Relaxed structures: CdAl

Films of CdAl with (10-10) faces were cut to different thicknesses. Each has the bulk's composition, and bare surfaces. Indices refer to the conventional cell of the ordered crystal (R-3m). On the cubic axes of the simpler crystal in which Al and Cd aren't told apart, (10-10) is of the type {211}. The in-plane lattice was held at the bulk's, and all atoms relaxed.

CdAl (R-3m), relaxed in PBEsol (GPAW):
{"group": "R-3m", "cell": {"a": 2.956, "c": 14.926}, "sites": [["Al", "3a", 0, 0, 0], ["Cd", "3b", 0, 0, 0.5]]}

The (10-10) surface of CdAl (R-3m), 3.4 Å film, relaxed in PBEsol (GPAW):
8
Lattice="14.9303 0 0 0 2.9561 0 0 0 15.5529" pbc="T T F"
Cd 2.897 1.478 5.888
Cd 13.338 0 7.495
Al 11.008 1.478 7.503
Al 0.757 1.478 7.603
Al 4.219 0 7.95
Al 8.899 0 8.05
Cd 6.57 1.478 8.058
Cd 2.08 0 9.665

The (10-10) surface of CdAl (R-3m), 4.3 Å film, relaxed in PBEsol (GPAW):
10
Lattice="14.9303 0 0 0 2.9561 0 0 0 16.4038" pbc="T T F"
Al 10.965 1.478 5.862
Cd 13.346 0 6.311
Cd 2.775 1.478 7.404
Al 9.9 0 7.99
Al 0 1.478 8.202
Cd 7.465 1.478 8.202
Al 5.031 0 8.414
Cd 12.155 1.478 8.999
Cd 1.584 0 10.092
Al 3.965 1.478 10.542

The (10-10) surface of CdAl (R-3m), 5.1 Å film, relaxed in PBEsol (GPAW):
12
Lattice="14.9303 0 0 0 2.9561 0 0 0 17.2548" pbc="T T F"
Cd 12.442 0 7.06
Cd 2.575 1.478 7.093
Cd 7.375 1.478 7.084
Al 4.975 0 7.419
Al 10.053 1.478 7.426
Al 14.828 1.478 7.449
Al 10.056 0 9.805
Al 14.83 0 9.829
Al 4.979 1.478 9.836
Cd 2.579 0 10.17
Cd 7.379 0 10.162
Cd 12.442 1.478 10.194

The (10-10) surface of CdAl (R-3m), 6.0 Å film, relaxed in PBEsol (GPAW):
14
Lattice="14.9303 0 0 0 2.9561 0 0 0 18.1057" pbc="T T F"
Cd 2.832 1.478 6.396
Al 10.263 1.478 6.562
Cd 12.58 0 7.546
Cd 7.636 1.478 7.604
Al 5.165 0 7.705
Al 0.126 1.478 7.922
Cd 2.488 0 9.053
Al 9.954 0 9.053
Al 4.85 1.478 10.184
Al 14.742 0 10.401
Cd 12.271 1.478 10.501
Cd 7.327 0 10.56
Al 9.644 1.478 11.544
Cd 2.145 1.478 11.71
